Na2LiTe3 (Cmcm)

This crystal was modelled from Na2LiS3 (Amm2; itself made from NaS by substitution) by replacing S by Te.

We optimised the atoms and lattice with plane-wave PBEsol in GPAW, keeping the symmetry. For comparison we relaxed it with the machine-learned potential PET-MAD-S 1.6 and PBEsol+D3(BJ) (VASP).

Computing times, on virtual CPUs of a shared server
Method | k-points | One run
PBEsol (GPAW) | 6×5×5 | 2.8 min on 2 CPUs
PBEsol+D3(BJ) (VASP) | 6×5×5 | not given
r2SCAN (VASP) | 6×5×5 | not given
PET-MAD-S 1.6 | n/a | under 1 s on 1 CPU
One run is the wall time to compute the 12-atom cell from scratch, at fixed geometry with those k-points, plus any analysis of its bands, orbitals and charges, which differs between methods.

The density of states is a broadened average over interpolated bands, and can be 20% or more from the value at the Fermi level itself.

The crystal is orthorhombic, Cmcm (No. 63), with a = 14.058 Å, b = 8.158 Å, c = 6.090 Å. Its sites are Li 4c (0, 0.184, 1/4); Na 8g (0.3261, 0.161, 1/4); Te 4b (0, 1/2, 0), 8e (0.1475, 0, 0).

At 0 K, PET-MAD-S 1.6 finds it unstable, with imaginary vibration at the zone centre (down to 55i cm⁻¹).

Property | Method and value
Formation energy (eV/atom) | PBEsol gives −0.673, PET-MAD-S 1.6 gives −0.827
Volume per atom (Å³) | PBEsol gives 29.10, PET-MAD-S 1.6 gives 29.66, PBEsol+D3(BJ) gives 27.22
Density of states within 0.4 eV of E_F (states/eV per atom) | PBEsol gives 0.35, PBEsol+D3(BJ) gives 0.33

It has no band gap in PBEsol, and the states at the Fermi level are mainly Te p.